KNaSn7 (P3m1)

This crystal was derived from K2Pb7 (P-3m1; itself made from Rb2Hg7 by substitution) by replacing 50% of the K by Na in an ordered pattern, then replacing Pb by Sn.

Method
The geometry is from PBE (420 eV cutoff) under symmetry constraints. Values from the machine-learned potential PET-OMat-S follow a separate relaxation.

Computing times, on virtual CPUs of a shared Intel Xeon (Granite Rapids) server
Method | k-points | One run
PBE | 5×5×4 | 71 s on 1 CPU
r2SCAN+SOC | 5×5×4 | 5.2 min on 2 CPUs
PET-OMat-S | n/a | under 1 s on 1 CPU
One run is the wall time to compute the 9-atom cell from scratch, at fixed geometry with those k-points, plus any analysis of its bands, orbitals and charges, which differs between methods.

The cell's proportions changed by 26% as it relaxed. The density of states is a broadened average over interpolated bands, and can be 20% or more from the value at the Fermi level itself.

Structure
{"space_group": "P3m1 (No. 156)", "abc_angstrom": [7.058, 7.058, 6.494], "angles": [90, 90, 120], "sites": [["Na", "1b", 0.3333, 0.6667, 0.8463], ["K", "1c", 0.6667, 0.3333, 0.1434], ["Sn", "3d", 0.1848, 0.3695, 0.3425], ["Sn", "3d", 0.3619, 0.1809, 0.6606], ["Sn", "1a", 0, 0, 0.0012]]}

Properties
Formation energy (eV/atom): PBE gives −0.107, PET-OMat-S gives −0.116
Volume per atom (Å³): PBE gives 31.12, PET-OMat-S gives 31.17
Bulk modulus (GPa): PET-OMat-S gives 30
Density of states at E_F (states/eV per atom): PBE gives 0.33

It has no band gap in PBE, and the states at the Fermi level are mainly Sn p. With 7×7×5 k-points in place of 5×5×4, PBE gives a density of states at E_F of 0.39 states/eV per atom.

Stability
At 0 K, PET-OMat-S finds no imaginary vibration in a supercell of 72 atoms.